Relaxed structures: HgZnSSe

In HgZnSSe, one Se atom in 9 was replaced by N, Cl or Sb. All runs used one cell of 36 atoms, in which the atoms and the lattice relaxed.

N substituting for Se in HgZnSSe (P3m1), 1 in 9, relaxed in PBEsol (VASP):
{"group": "R3m", "cell": {"a": 11.994, "c": 19.94}, "sites": [["Hg", "3a", 0, 0, 0.195], ["Hg", "3a", 0, 0, 0.5585], ["Hg", "3a", 0, 0, 0.8869], ["Hg", "18c", 0.0013, 0.338, 0.5566], ["N", "3a", 0, 0, 0.0865], ["S", "9b", 0.209, 0.1045, 0.27], ["S", "9b", 0.2195, 0.1097, 0.9416], ["S", "9b", 0.221, 0.4421, 0.272], ["Se", "3a", 0, 0, 0.4277], ["Se", "3a", 0, 0, 0.7575], ["Se", "18c", 0.0075, 0.3394, 0.7587], ["Zn", "9b", 0.1816, 0.0908, 0.0581], ["Zn", "9b", 0.2205, 0.4411, 0.3873], ["Zn", "9b", 0.2217, 0.1108, 0.3862]]}

Cl substituting for Se in HgZnSSe (P3m1), 1 in 9, relaxed in PBEsol (VASP):
{"group": "R3m", "cell": {"a": 12.235, "c": 20.278}, "sites": [["Cl", "3a", 0, 0, 0.0858], ["Hg", "3a", 0, 0, 0.2533], ["Hg", "3a", 0, 0, 0.5544], ["Hg", "3a", 0, 0, 0.8873], ["Hg", "18c", 0.0004, 0.3288, 0.5557], ["S", "9b", 0.2183, 0.4366, 0.9373], ["S", "9b", 0.2206, 0.1103, 0.6052], ["S", "9b", 0.2208, 0.1104, 0.937], ["Se", "3a", 0, 0, 0.4233], ["Se", "3a", 0, 0, 0.7579], ["Se", "18c", 0.0002, 0.3339, 0.7587], ["Zn", "9b", 0.2172, 0.4344, 0.7163], ["Zn", "9b", 0.2212, 0.4424, 0.0521], ["Zn", "9b", 0.2222, 0.1111, 0.7193]]}

Sb substituting for Se in HgZnSSe (P3m1), 1 in 9, spin-polarized, relaxed in PBEsol (VASP):
{"group": "R3m", "cell": {"a": 12.209, "c": 20.197}, "sites": [["Hg", "3a", 0, 0, 0.2255], ["Hg", "3a", 0, 0, 0.5511], ["Hg", "3a", 0, 0, 0.8909], ["Hg", "18c", 0.0057, 0.3378, 0.2232], ["S", "9b", 0.2201, 0.4401, 0.9346], ["S", "9b", 0.2202, 0.1101, 0.6077], ["S", "9b", 0.2219, 0.4439, 0.6048], ["Sb", "3a", 0, 0, 0.4208], ["Se", "3a", 0, 0, 0.0931], ["Se", "3a", 0, 0, 0.7604], ["Se", "18c", 0.002, 0.3341, 0.7593], ["Zn", "9b", 0.2168, 0.4335, 0.049], ["Zn", "9b", 0.2214, 0.1107, 0.0531], ["Zn", "9b", 0.2219, 0.4438, 0.3884]]}
